Relaxed structures: MgHfN2

In MgHfN2, a fraction x of the Mg atoms was replaced by Cd. Every composition used one cell of 12 atoms with 3 of these sites, and the atoms and the lattice relaxed.

MgHfN2 (P3m1), relaxed in PBEsol (GPAW):
{"group": "P3m1", "cell": {"a": 3.241, "c": 5.434}, "sites": [["Hf", "1c", "2/3", "1/3", 0.4507], ["Mg", "1a", 0, 0, 0.0012], ["N", "1a", 0, 0, 0.6304], ["N", "1b", "1/3", "2/3", 0.1974]]}

Mg2CdHf3N6 (P31m), relaxed in PBEsol (GPAW):
{"group": "P31m", "cell": {"a": 5.652, "c": 5.507}, "sites": [["Cd", "1a", 0, 0, 0.0077], ["Hf", "3c", 0, 0.3379, 0.5496], ["Mg", "2b", "1/3", "2/3", 0.9979], ["N", "1a", 0, 0, 0.3899], ["N", "2b", "1/3", "2/3", 0.3667], ["N", "3c", 0, 0.651, 0.7951]]}

Mg2CdHf3N6 (P31m), relaxed in r2SCAN (our DFT code):
{"group": "P31m", "cell": {"a": 5.673, "c": 5.519}, "sites": [["Cd", "1a", 0, 0, 0.9908], ["Hf", "3c", 0, 0.3388, 0.4515], ["Mg", "2b", "1/3", "2/3", 0.0035], ["N", "1a", 0, 0, 0.6063], ["N", "2b", "1/3", "2/3", 0.6341], ["N", "3c", 0, 0.6492, 0.2041]]}

MgCd2Hf3N6 (P31m), relaxed in PBEsol (GPAW):
{"group": "P31m", "cell": {"a": 5.688, "c": 5.592}, "sites": [["Cd", "2b", "1/3", "2/3", 0.0093], ["Hf", "3c", 0, 0.329, 0.5507], ["Mg", "1a", 0, 0, 0.9969], ["N", "1a", 0, 0, 0.3644], ["N", "2b", "1/3", "2/3", 0.3862], ["N", "3c", 0, 0.6825, 0.7855]]}

MgCd2Hf3N6 (P31m), relaxed in r2SCAN (our DFT code):
{"group": "P31m", "cell": {"a": 5.71, "c": 5.623}, "sites": [["Cd", "2b", "1/3", "2/3", 0.9897], ["Hf", "3c", 0, 0.3282, 0.4503], ["Mg", "1a", 0, 0, 0.0054], ["N", "1a", 0, 0, 0.6372], ["N", "2b", "1/3", "2/3", 0.6112], ["N", "3c", 0, 0.6839, 0.2145]]}
